RbLiO (P4/nmm)

RbLiO was built from RbLiS (P4/nmm) by replacing S by O.

PBEsol: plane-wave DFT (VASP), gave the structure
G0W0@PBE: many-body GW (VASP), at the PBEsol geometry
PET-OMAD-S: machine-learned potential, relaxed for itself

Computing times, on virtual CPUs of a shared Intel Xeon server
Method | k-points | One run
PBEsol (VASP) | 6×6×4 | not given
r2SCAN (GPAW) | 6×6×4 | 2.2 min on 2 CPUs
PBEsol0 (VASP) | 3×3×2 | not given
G0W0@PBE (VASP) | 3×3×2 | not given
PET-OMAD-S | n/a | under 1 s on 1 CPU
One run is the wall time to compute the 6-atom cell from scratch, at fixed geometry with those k-points, plus any analysis of its bands, orbitals and charges, which differs between methods.

The cell's proportions changed by 36% as it relaxed. Relaxed with PBEsol (Quantum ESPRESSO) in place of PBEsol (VASP), this cell has proportions that differ by 5%, so its geometry is uncertain. The G0W0@PBE gap is rough, as its k-mesh is coarse. The thermal expansion is from quasi-harmonic theory to first order, for the perfect crystal. Against 85 measured crystals, PBEsol's mean coefficient was typically 8% off in insulators and 12% in metals, mostly too low, and one time in ten a quarter off or more. The phonons were computed in supercells, with k-meshes of their own.

The crystal is tetragonal, P4/nmm (No. 129, origin choice 1), with a = 3.516 Å, c = 7.861 Å. Its sites are Li 2a (0, 0, 0); O 2c (1/2, 0, 0.129); Rb 2c (0, 1/2, 0.292).

Band gap (eV): PBEsol gives 1.10, G0W0@PBE gives 2.16
Formation energy (eV/atom): PBEsol gives −1.432
Volume per atom (Å³): PBEsol gives 16.19, PET-OMAD-S gives 17.31
Mean linear thermal expansion coefficient at 300 K (10⁻⁶/K): PBEsol gives 30.0

In PBEsol the gap is direct; the valence edge is mainly O p. In Quantum ESPRESSO, PBEsol gives a band gap of 0.71 eV, a volume per atom of 16.84 Å³ and a mean linear thermal expansion coefficient at 300 K of 41.3 × 10⁻⁶/K. LDA in the program Quantum ESPRESSO disagrees on the volume per atom, giving 14.20 Å³. The hybrid PBEsol0 in the program VASP disagrees on the band gap, giving 2.97 eV.

At 0 K, PBEsol finds no imaginary vibration at the zone centre, though PET-OMAD-S finds almost no stiffness against one strain.